Relaxed structures: Mn2Co3Pt4Ni3

Biaxial strain was applied to Mn2Co3Pt4Ni3 in the (001) plane. Positive strain is tensile. Indices refer to the conventional cell of the ordered crystal (P2/m). The atoms and the rest of the lattice relaxed, so that the only stress is the imposed one.

Mn2Co3Pt4Ni3 (P2/m), +1.5% biaxial strain in the (001) plane, spin-polarized, relaxed in PBEsol (Quantum ESPRESSO):
{"group": "P2/m", "cell": {"a": 5.33, "b": 2.692, "c": 10.855, "beta": 104.14}, "sites": [["Co", "1f", 0, 0.5, 0.5], ["Co", "2n", 0.1668, 0.5, 0.8298], ["Mn", "2m", 0.3343, 0, 0.6627], ["Ni", "1h", 0.5, 0.5, 0.5], ["Ni", "2n", 0.3474, 0.5, 0.1709], ["Pt", "1a", 0, 0, 0], ["Pt", "1d", 0.5, 0, 0], ["Pt", "2m", 0.1648, 0, 0.3357]]}

Mn2Co3Pt4Ni3 (P2/m), +3% biaxial strain in the (001) plane, spin-polarized, relaxed in PBEsol (Quantum ESPRESSO):
{"group": "P2/m", "cell": {"a": 5.409, "b": 2.731, "c": 10.637, "beta": 104.66}, "sites": [["Co", "1f", 0, 0.5, 0.5], ["Co", "2n", 0.1673, 0.5, 0.8288], ["Mn", "2m", 0.3342, 0, 0.6619], ["Ni", "1h", 0.5, 0.5, 0.5], ["Ni", "2n", 0.3491, 0.5, 0.1714], ["Pt", "1a", 0, 0, 0], ["Pt", "1d", 0.5, 0, 0], ["Pt", "2m", 0.1656, 0, 0.3358]]}

Mn2Co3Pt4Ni3 (P2/m), +4.5% biaxial strain in the (001) plane, spin-polarized, relaxed in PBEsol (Quantum ESPRESSO):
{"group": "P2/m", "cell": {"a": 5.488, "b": 2.771, "c": 10.393, "beta": 105.2}, "sites": [["Co", "1f", 0, 0.5, 0.5], ["Co", "2n", 0.169, 0.5, 0.8271], ["Mn", "2m", 0.3346, 0, 0.6611], ["Ni", "1h", 0.5, 0.5, 0.5], ["Ni", "2n", 0.351, 0.5, 0.1719], ["Pt", "1a", 0, 0, 0], ["Pt", "1d", 0.5, 0, 0], ["Pt", "2m", 0.1669, 0, 0.3357]]}

Mn2Co3Pt4Ni3 (P2/m), +4.5% biaxial strain in the (001) plane, other dimensions held, spin-polarized, relaxed in PBEsol (Quantum ESPRESSO):
{"group": "P2/m", "cell": {"a": 5.488, "b": 2.771, "c": 11.076, "beta": 104.27}, "sites": [["Co", "1f", 0, 0.5, 0.5], ["Co", "2n", 0.1625, 0.5, 0.8316], ["Mn", "2m", 0.3388, 0, 0.6643], ["Ni", "1h", 0.5, 0.5, 0.5], ["Ni", "2n", 0.3434, 0.5, 0.1688], ["Pt", "1a", 0, 0, 0], ["Pt", "1d", 0.5, 0, 0], ["Pt", "2m", 0.1624, 0, 0.3363]]}
